Relaxed structures: CdNSe3

In CdNSe3, a fraction x of the Se atoms was replaced by S. Every composition used one cell of 10 atoms with 6 of these sites, and the atoms and the lattice relaxed.

CdNSe2S (P-1), relaxed in rVV10:
{"group": "P-1", "cell": {"a": 6.056, "b": 6.058, "c": 7.408, "alpha": 90.12, "beta": 114.03, "gamma": 119.1}, "sites": [["Cd", "2i", 0.4012, 0.2101, 0.5809], ["N", "2i", 0.1777, 0.5875, 0.7436], ["S", "2i", 0.4942, 0.6551, 0.7647], ["Se", "2i", 0.0676, 0.7325, 0.2144], ["Se", "2i", 0.1166, 0.8689, 0.7682]]}

CdNSe2S (P-1), relaxed in HSE06+D3(BJ):
{"group": "P-1", "cell": {"a": 5.903, "b": 5.934, "c": 7.117, "alpha": 90.94, "beta": 113.77, "gamma": 119.53}, "sites": [["Cd", "2i", 0.4018, 0.2101, 0.5849], ["N", "2i", 0.1749, 0.588, 0.7412], ["S", "2i", 0.4957, 0.6584, 0.7622], ["Se", "2i", 0.0673, 0.7308, 0.2168], ["Se", "2i", 0.119, 0.8656, 0.7719]]}

Cd2N2Se3S3 (P1), relaxed in rVV10:
10
Lattice="3.066 1.7295 6.5221 -2.9804 1.6974 6.4899 0.0159 -3.5009 6.5269" pbc="T T T"
Cd 0.029 -0.113 3.742
Se -0.577 -1.763 7.96
S 1.732 0.345 8.001
S -1.084 1.318 8.058
N 0.061 0.046 8.197
N -0.002 -0.054 11.392
Se 1.296 -1.479 11.523
S -1.647 -0.391 11.525
Se 0.662 1.727 11.606
Cd 0.036 -0.006 15.69

Cd2N2Se3S3 (P1), relaxed in HSE06+D3(BJ):
10
Lattice="2.917 1.707 6.2304 -2.9583 1.6886 6.2532 -0.0355 -3.4095 6.2466" pbc="T T T"
Cd -0.008 -0.087 3.61
Se -0.616 -1.674 7.618
S 1.621 0.368 7.688
S -1.137 1.314 7.731
N -0.019 0.068 7.872
N -0.092 -0.025 10.898
S -1.714 -0.365 11.03
Se 1.15 -1.395 11.052
Se 0.529 1.7 11.123
Cd -0.097 0.027 15.029

Cd2N2SeS5 (P1), relaxed in rVV10:
10
Lattice="3.0171 1.7245 6.4315 -2.938 1.7154 6.3963 0.0318 -3.3962 6.4023" pbc="T T T"
Cd 0.086 -0.027 3.697
S -0.54 -1.602 7.886
S 1.713 0.345 7.874
S -1.093 1.324 7.898
N 0.031 0.022 8.051
N 0.043 -0.042 11.215
S 1.196 -1.298 11.318
S -1.628 -0.345 11.37
Se 0.673 1.78 11.395
Cd 0.074 0.062 15.446

Cd2N2SeS5 (P1), relaxed in HSE06+D3(BJ):
10
Lattice="2.8871 1.678 6.1661 -2.9067 1.6698 6.1765 -0.0166 -3.3397 6.1693" pbc="T T T"
Cd 0.046 -0.023 3.583
S -0.576 -1.579 7.594
S 1.611 0.338 7.589
S -1.136 1.276 7.613
N -0.032 0.01 7.766
N -0.035 -0.055 10.777
S 1.096 -1.285 10.886
S -1.673 -0.367 10.927
Se 0.554 1.697 10.977
Cd -0.036 0.029 14.847

CdNS3 (R-3), relaxed in rVV10:
{"group": "R-3", "cell": {"a": 5.879, "c": 19.044}, "sites": [["Cd", "6c", 0, 0, 0.1946], ["N", "6c", 0, 0, 0.4176], ["S", "18f", 0.0143, 0.6022, 0.2569]]}

CdNS3 (R-3), relaxed in HSE06+D3(BJ):
{"group": "R-3", "cell": {"a": 5.745, "c": 18.38}, "sites": [["Cd", "6c", 0, 0, 0.1961], ["N", "6c", 0, 0, 0.4185], ["S", "18f", 0.0136, 0.4139, 0.2564]]}
